Relaxed structures: ZrTaAlC

The amount of O in ZrTaAlC was varied, by putting it in place of one C atom in cells of 72, 32 and 16 atoms. In each cell the atoms and the lattice relaxed.

ZrTaAlC (P63mc), relaxed in PBEsol (our DFT code):
{"group": "P6_3mc", "cell": {"a": 3.159, "c": 14.226}, "sites": [["Al", "2b", "1/3", "2/3", 0.6659], ["C", "2a", 0, 0, 0.4047], ["Ta", "2b", "1/3", "2/3", 0.3219], ["Zr", "2b", "1/3", "2/3", 0.9992]]}

ZrTaAlC (P63mc), relaxed in AM05 (Quantum ESPRESSO):
{"group": "P6_3mc", "cell": {"a": 3.155, "c": 14.237}, "sites": [["Al", "2b", "1/3", "2/3", 0.6658], ["C", "2a", 0, 0, 0.4048], ["Ta", "2b", "1/3", "2/3", 0.3219], ["Zr", "2b", "1/3", "2/3", 0.9992]]}

ZrTaAlC (P63mc), relaxed in revTPSS (VASP):
{"group": "P6_3mc", "cell": {"a": 3.167, "c": 14.264}, "sites": [["Al", "2b", "1/3", "2/3", 0.666], ["C", "2a", 0, 0, 0.4047], ["Ta", "2b", "1/3", "2/3", 0.3216], ["Zr", "2b", "1/3", "2/3", 0.9994]]}

ZrTaAlC (P63mc), relaxed in HSE06 (our DFT code):
{"group": "P6_3mc", "cell": {"a": 3.171, "c": 14.269}, "sites": [["Al", "2b", "1/3", "2/3", 0.6661], ["C", "2a", 0, 0, 0.4048], ["Ta", "2b", "1/3", "2/3", 0.3219], ["Zr", "2b", "1/3", "2/3", 0.9989]]}

ZrTaAlC (P63mc), relaxed in HSE12s (our DFT code):
{"group": "P6_3mc", "cell": {"a": 3.169, "c": 14.258}, "sites": [["Al", "2b", "1/3", "2/3", 0.6661], ["C", "2a", 0, 0, 0.4047], ["Ta", "2b", "1/3", "2/3", 0.3221], ["Zr", "2b", "1/3", "2/3", 0.9988]]}

O substituting for C in ZrTaAlC (P63mc), 5.56% O, relaxed in r2SCAN (our DFT code):
{"group": "P3m1", "cell": {"a": 9.513, "c": 14.313}, "sites": [["Al", "3d", 0.1109, 0.2217, 0.6662], ["Al", "3d", 0.1109, 0.5555, 0.6662], ["Al", "3d", 0.2216, 0.4433, 0.1664], ["Al", "3d", 0.2228, 0.1114, 0.1661], ["Al", "3d", 0.4432, 0.2216, 0.6658], ["Al", "3d", 0.5556, 0.1112, 0.1663], ["C", "1a", 0, 0, 0.9039], ["C", "1b", "1/3", "2/3", 0.4044], ["C", "1b", "1/3", "2/3", 0.9041], ["C", "1c", "2/3", "1/3", 0.4041], ["C", "1c", "2/3", "1/3", 0.9037], ["C", "6e", 0.3323, 0.0002, 0.4045], ["C", "6e", 0.3334, 0, 0.9039], ["O", "1a", 0, 0, 0.4061], ["Ta", "3d", 0.1111, 0.5555, 0.3219], ["Ta", "3d", 0.1128, 0.2255, 0.32], ["Ta", "3d", 0.2222, 0.1111, 0.8214], ["Ta", "3d", 0.2222, 0.4445, 0.8214], ["Ta", "3d", 0.4441, 0.2221, 0.3218], ["Ta", "3d", 0.5556, 0.1111, 0.8212], ["Zr", "3d", 0.1111, 0.2222, 0.9994], ["Zr", "3d", 0.1111, 0.5556, 0.9997], ["Zr", "3d", 0.222, 0.444, 0.5003], ["Zr", "3d", 0.2231, 0.1116, 0.5013], ["Zr", "3d", 0.4444, 0.2222, 0.9994], ["Zr", "3d", 0.5553, 0.1106, 0.4997]]}

O substituting for C in ZrTaAlC (P63mc), 5.56% O, relaxed in PBEsol (our DFT code):
{"group": "P3m1", "cell": {"a": 9.457, "c": 14.248}, "sites": [["Al", "3d", 0.111, 0.2219, 0.6657], ["Al", "3d", 0.1112, 0.5556, 0.6658], ["Al", "3d", 0.2217, 0.4433, 0.1661], ["Al", "3d", 0.223, 0.1115, 0.1657], ["Al", "3d", 0.4433, 0.2216, 0.6653], ["Al", "3d", 0.5557, 0.1115, 0.1659], ["C", "1a", 0, 0, 0.9045], ["C", "1b", "1/3", "2/3", 0.4051], ["C", "1b", "1/3", "2/3", 0.9047], ["C", "1c", "2/3", "1/3", 0.4048], ["C", "1c", "2/3", "1/3", 0.9043], ["C", "6e", 0.3325, 0.0002, 0.4051], ["C", "6e", 0.3334, 0, 0.9045], ["O", "1a", 0, 0, 0.4063], ["Ta", "3d", 0.1111, 0.5555, 0.3222], ["Ta", "3d", 0.1126, 0.2251, 0.3206], ["Ta", "3d", 0.2222, 0.1111, 0.8216], ["Ta", "3d", 0.2222, 0.4445, 0.8217], ["Ta", "3d", 0.4443, 0.2221, 0.3221], ["Ta", "3d", 0.5555, 0.1111, 0.8214], ["Zr", "3d", 0.1111, 0.5555, 0.9994], ["Zr", "3d", 0.1111, 0.2222, 0.9991], ["Zr", "3d", 0.222, 0.4441, 0.4998], ["Zr", "3d", 0.2229, 0.1115, 0.5004], ["Zr", "3d", 0.4445, 0.2222, 0.999], ["Zr", "3d", 0.5554, 0.1107, 0.4993]]}

O substituting for C in ZrTaAlC (P63mc), 5.56% O, relaxed in HSE06 (our DFT code):
{"group": "P3m1", "cell": {"a": 9.493, "c": 14.275}, "sites": [["Al", "3d", 0.1107, 0.2214, 0.6659], ["Al", "3d", 0.1107, 0.5554, 0.6659], ["Al", "3d", 0.2213, 0.4426, 0.1662], ["Al", "3d", 0.2226, 0.1113, 0.1659], ["Al", "3d", 0.4433, 0.2216, 0.6656], ["Al", "3d", 0.5555, 0.1109, 0.166], ["C", "1a", 0, 0, 0.9045], ["C", "1b", "1/3", "2/3", 0.4051], ["C", "1b", "1/3", "2/3", 0.9047], ["C", "1c", "2/3", "1/3", 0.4048], ["C", "1c", "2/3", "1/3", 0.9044], ["C", "6e", 0.3324, 0.0002, 0.4052], ["C", "6e", 0.3334, 0, 0.9045], ["O", "1a", 0, 0, 0.4069], ["Ta", "3d", 0.1111, 0.5556, 0.3222], ["Ta", "3d", 0.1126, 0.2251, 0.3205], ["Ta", "3d", 0.2222, 0.1111, 0.8215], ["Ta", "3d", 0.2222, 0.4445, 0.8216], ["Ta", "3d", 0.4441, 0.2221, 0.3221], ["Ta", "3d", 0.5556, 0.1111, 0.8214], ["Zr", "3d", 0.1111, 0.2222, 0.9986], ["Zr", "3d", 0.1111, 0.5556, 0.9991], ["Zr", "3d", 0.222, 0.4441, 0.4998], ["Zr", "3d", 0.2235, 0.1117, 0.5005], ["Zr", "3d", 0.4444, 0.2222, 0.9988], ["Zr", "3d", 0.5553, 0.1107, 0.4991]]}

O substituting for C in ZrTaAlC (P63mc), 5.56% O, relaxed in HSE12s (our DFT code):
{"group": "P3m1", "cell": {"a": 9.487, "c": 14.266}, "sites": [["Al", "3d", 0.1107, 0.5553, 0.6659], ["Al", "3d", 0.1107, 0.2214, 0.6659], ["Al", "3d", 0.2212, 0.4424, 0.1662], ["Al", "3d", 0.2223, 0.1111, 0.166], ["Al", "3d", 0.4433, 0.2216, 0.6656], ["Al", "3d", 0.5554, 0.1109, 0.1661], ["C", "1a", 0, 0, 0.9044], ["C", "1b", "1/3", "2/3", 0.4051], ["C", "1b", "1/3", "2/3", 0.9046], ["C", "1c", "2/3", "1/3", 0.4047], ["C", "1c", "2/3", "1/3", 0.9044], ["C", "6e", 0.3324, 0.0002, 0.4051], ["C", "6e", 0.3334, 0, 0.9045], ["O", "1a", 0, 0, 0.407], ["Ta", "3d", 0.1111, 0.5556, 0.3223], ["Ta", "3d", 0.1125, 0.225, 0.3206], ["Ta", "3d", 0.2222, 0.1111, 0.8217], ["Ta", "3d", 0.2223, 0.4445, 0.8217], ["Ta", "3d", 0.4441, 0.222, 0.3222], ["Ta", "3d", 0.5556, 0.1111, 0.8216], ["Zr", "3d", 0.1111, 0.2222, 0.9985], ["Zr", "3d", 0.1111, 0.5556, 0.999], ["Zr", "3d", 0.222, 0.4441, 0.4996], ["Zr", "3d", 0.2234, 0.1117, 0.5004], ["Zr", "3d", 0.4444, 0.2222, 0.9987], ["Zr", "3d", 0.5553, 0.1107, 0.499]]}

O substituting for C in ZrTaAlC (P63mc), 12.5% O, relaxed in r2SCAN (our DFT code):
{"group": "P3m1", "cell": {"a": 6.33, "c": 14.313}, "sites": [["Al", "1b", "1/3", "2/3", 0.1661], ["Al", "1c", "2/3", "1/3", 0.6652], ["Al", "3d", 0.1657, 0.3315, 0.6658], ["Al", "3d", 0.332, 0.166, 0.1666], ["C", "1a", 0, 0, 0.9038], ["C", "3d", 0, 0.5, 0.9038], ["C", "3d", 0.5003, 0.0006, 0.4049], ["O", "1a", 0, 0, 0.4061], ["Ta", "1b", "1/3", "2/3", 0.8211], ["Ta", "1c", "2/3", "1/3", 0.3219], ["Ta", "3d", 0.1707, 0.3414, 0.3202], ["Ta", "3d", 0.3334, 0.1667, 0.8211], ["Zr", "1b", "1/3", "2/3", 0.5011], ["Zr", "1c", "2/3", "1/3", 0.9997], ["Zr", "3d", 0.1666, 0.3331, 0.9994], ["Zr", "3d", 0.3364, 0.1682, 0.5012]]}

O substituting for C in ZrTaAlC (P63mc), 12.5% O, relaxed in PBEsol (our DFT code):
{"group": "P3m1", "cell": {"a": 6.294, "c": 14.241}, "sites": [["Al", "1b", "1/3", "2/3", 0.1659], ["Al", "1c", "2/3", "1/3", 0.6646], ["Al", "3d", 0.166, 0.332, 0.6655], ["Al", "3d", 0.3324, 0.1662, 0.1661], ["C", "1a", 0, 0, 0.9043], ["C", "3d", 0.5, 0, 0.9043], ["C", "3d", 0.5002, 0.0004, 0.4056], ["O", "1a", 0, 0, 0.4062], ["Ta", "1b", "1/3", "2/3", 0.8213], ["Ta", "1c", "2/3", "1/3", 0.3221], ["Ta", "3d", 0.1701, 0.3402, 0.3208], ["Ta", "3d", 0.3334, 0.1667, 0.8212], ["Zr", "1b", "1/3", "2/3", 0.5007], ["Zr", "1c", "2/3", "1/3", 0.9994], ["Zr", "3d", 0.1666, 0.3332, 0.9991], ["Zr", "3d", 0.3358, 0.1679, 0.5005]]}

O substituting for C in ZrTaAlC (P63mc), 12.5% O, relaxed in HSE06 (our DFT code):
{"group": "P3m1", "cell": {"a": 6.319, "c": 14.263}, "sites": [["Al", "1b", "1/3", "2/3", 0.166], ["Al", "1c", "2/3", "1/3", 0.6649], ["Al", "3d", 0.1659, 0.3318, 0.6655], ["Al", "3d", 0.3325, 0.1663, 0.1663], ["C", "1a", 0, 0, 0.9044], ["C", "3d", 0, 0.5, 0.9044], ["C", "3d", 0.5002, 0.0004, 0.4056], ["O", "1a", 0, 0, 0.4068], ["Ta", "1b", "1/3", "2/3", 0.8212], ["Ta", "1c", "2/3", "1/3", 0.3223], ["Ta", "3d", 0.1705, 0.3411, 0.3206], ["Ta", "3d", 0.3333, "1/6", 0.8212], ["Zr", "1b", "1/3", "2/3", 0.5005], ["Zr", "1c", "2/3", "1/3", 0.999], ["Zr", "3d", 0.1666, 0.3331, 0.9988], ["Zr", "3d", 0.3366, 0.1683, 0.5004]]}

O substituting for C in ZrTaAlC (P63mc), 12.5% O, relaxed in HSE12s (our DFT code):
{"group": "P3m1", "cell": {"a": 6.315, "c": 14.257}, "sites": [["Al", "1b", "1/3", "2/3", 0.1661], ["Al", "1c", "2/3", "1/3", 0.6649], ["Al", "3d", 0.1659, 0.3319, 0.6655], ["Al", "3d", 0.3326, 0.1663, 0.1664], ["C", "1a", 0, 0, 0.9043], ["C", "3d", 0, 0.5, 0.9043], ["C", "3d", 0.5002, 0.0004, 0.4056], ["O", "1a", 0, 0, 0.4068], ["Ta", "1b", "1/3", "2/3", 0.8214], ["Ta", "1c", "2/3", "1/3", 0.3224], ["Ta", "3d", 0.1705, 0.3411, 0.3207], ["Ta", "3d", 0.3333, 0.1667, 0.8213], ["Zr", "1b", "1/3", "2/3", 0.5004], ["Zr", "1c", "2/3", "1/3", 0.9989], ["Zr", "3d", 0.1666, 0.3331, 0.9988], ["Zr", "3d", 0.3365, 0.1682, 0.5003]]}

O substituting for C in ZrTaAlC (P63mc), 25% O, relaxed in r2SCAN (our DFT code):
16
Lattice="3.135 0 0 -1.5675 2.715 0 0 0 29.0141" pbc="T T T"
Al 1.568 0.905 2.36
Ta 0 1.81 4.533
O 0 0 5.883
Zr 1.568 0.905 7.423
Al 0 1.81 9.717
Ta 1.568 0.905 11.953
C 0 0 13.149
Zr 0 1.81 14.525
Al 1.568 0.905 16.93
Ta 0 1.81 19.171
C 0 0 20.363
Zr 1.568 0.905 21.739
Al 0 1.81 24.153
Ta 1.568 0.905 26.394
C 0 0 27.581
Zr 0 1.81 28.968

O substituting for C in ZrTaAlC (P63mc), 25% O, relaxed in PBEsol (our DFT code):
16
Lattice="3.1219 0 0 -1.5609 2.7036 0 0 0 28.7825" pbc="T T T"
Al 1.561 0.901 2.361
Ta 0 1.802 4.532
O 0 0 5.846
Zr 1.561 0.901 7.332
Al 0 1.802 9.609
Ta 1.561 0.901 11.837
C 0 0 13.031
Zr 0 1.802 14.386
Al 1.561 0.901 16.777
Ta 0 1.802 19.017
C 0 0 20.206
Zr 1.561 0.901 21.561
Al 0 1.802 23.964
Ta 1.561 0.901 26.205
C 0 0 27.39
Zr 0 1.802 28.756

O substituting for C in ZrTaAlC (P63mc), 25% O, relaxed in AM05 (Quantum ESPRESSO):
16
Lattice="3.118 0 0 -1.559 2.7003 0 0 0 28.7969" pbc="T T T"
Al 1.559 0.9 2.354
Ta 0 1.8 4.529
O 0 0 5.847
Zr 1.559 0.9 7.337
Al 0 1.8 9.618
Ta 1.559 0.9 11.847
C 0 0 13.043
Zr 0 1.8 14.396
Al 1.559 0.9 16.787
Ta 0 1.8 19.029
C 0 0 20.22
Zr 1.559 0.9 21.575
Al 0 1.8 23.973
Ta 1.559 0.9 26.214
C 0 0 27.401
Zr 0 1.8 28.765

O substituting for C in ZrTaAlC (P63mc), 25% O, relaxed in revTPSS (VASP):
16
Lattice="3.1286 0 0 -1.5643 2.7095 0 0 0 28.8915" pbc="T T T"
Al 1.564 0.903 2.361
Ta 0 1.806 4.533
O 0 0 5.872
Zr 1.564 0.903 7.374
Al 0 1.806 9.657
Ta 1.564 0.903 11.886
C 0 0 13.087
Zr 0 1.806 14.45
Al 1.564 0.903 16.846
Ta 0 1.806 19.085
C 0 0 20.281
Zr 1.564 0.903 21.645
Al 0 1.806 24.052
Ta 1.564 0.903 26.293
C 0 0 27.485
Zr 0 1.806 28.859

O substituting for C in ZrTaAlC (P63mc), 25% O, relaxed in HSE06 (our DFT code):
16
Lattice="3.1316 0 0 -1.5658 2.712 0 0 0 28.8653" pbc="T T T"
Al 1.566 0.904 2.349
Ta 0 1.808 4.524
O 0 0 5.863
Zr 1.566 0.904 7.375
Al 0 1.808 9.655
Ta 1.566 0.904 11.889
C 0 0 13.088
Zr 0 1.808 14.441
Al 1.566 0.904 16.837
Ta 0 1.808 19.073
C 0 0 20.267
Zr 1.566 0.904 21.621
Al 0 1.808 24.027
Ta 1.566 0.904 26.26
C 0 0 27.449
Zr 0 1.808 28.817

O substituting for C in ZrTaAlC (P63mc), 25% O, relaxed in HSE12s (our DFT code):
16
Lattice="3.1293 0 0 -1.5646 2.71 0 0 0 28.8406" pbc="T T T"
Al 1.565 0.903 2.353
Ta 0 1.807 4.526
O 0 0 5.859
Zr 1.565 0.903 7.361
Al 0 1.807 9.642
Ta 1.565 0.903 11.876
C 0 0 13.072
Zr 0 1.807 14.424
Al 1.565 0.903 16.822
Ta 0 1.807 19.058
C 0 0 20.249
Zr 1.565 0.903 21.602
Al 0 1.807 24.009
Ta 1.565 0.903 26.242
C 0 0 27.428
Zr 0 1.807 28.794
